Computed properties of Lu3In5 (Cmmm)

This crystal was modelled from Sc3In5 (Cmmm) by replacing Sc by Lu.

How was it computed?
We optimised the atoms and lattice with plane-wave r2SCAN, keeping the symmetry. For comparison we relaxed it with the hybrid HSE06, PBEsol and the machine-learned potential MACE-MPA-0.

Computing times, on virtual CPUs of a shared AMD EPYC server
Method | k-points | One run
r2SCAN | 6×6×8 | 1.9 min on 1 CPU
PBEsol | 6×6×8 | 78 s on 1 CPU
r2SCAN+SOC | 6×6×8 | 67 s on 4 CPUs
HSE06 | 5×5×7 | 2.6 min on 6 CPUs
MACE-MPA-0 | n/a | under 1 s on 1 CPU
One run is the wall time to compute the 8-atom cell from scratch, at fixed geometry with those k-points, plus any analysis of its bands, orbitals and charges, which differs between methods.

HSE06 tends to make a metal's bands too wide and its moments too large, so a GGA is often nearer to measurement. The density of states is a broadened average over interpolated bands, and can be 20% or more from the value at the Fermi level itself.

What does the calculation predict?
Property | r2SCAN | HSE06 | PBEsol | MACE-MPA-0
Formation energy (eV/atom) | −0.466 | −0.442 | −0.409 | −0.365
Volume per atom (Å³) | 24.24 | 24.73 | 23.55 | 24.98
Bulk modulus (GPa) | 65 | 60 | 66 | 52
Density of states at E_F (states/eV per atom) | 0.44 | 0.46 | 0.49 | n/a
Shear modulus (GPa) | 34 | 30 | 34 | 25
Debye temperature from elasticity (K) | 218 | 207 | 217 | 189
Highest phonon at Γ (cm⁻¹) | n/a | 145 | 148 | 121

It has no band gap in r2SCAN, and the states at the Fermi level are mainly Lu d and In p. It has none in HSE06 either.

What is known of its stability?
At 0 K, PBEsol finds no imaginary vibration at the zone centre, though MACE-MPA-0 finds a vibration that is very soft or unstable.

Where are the atoms?
data_Lu3In5
_symmetry_space_group_name_H-M 'Cmmm'
_symmetry_Int_Tables_number 65
_cell_length_a 9.051
_cell_length_b 9.224
_cell_length_c 4.645
_cell_angle_alpha 90
_cell_angle_beta 90
_cell_angle_gamma 90
loop_
_atom_site_label
_atom_site_fract_x
_atom_site_fract_y
_atom_site_fract_z
Lu1 0 0 0
Lu2 0 0.272 0.5
In1 0 0.5 0
In2 0.25 0.25 0
In3 0.2326 0 0.5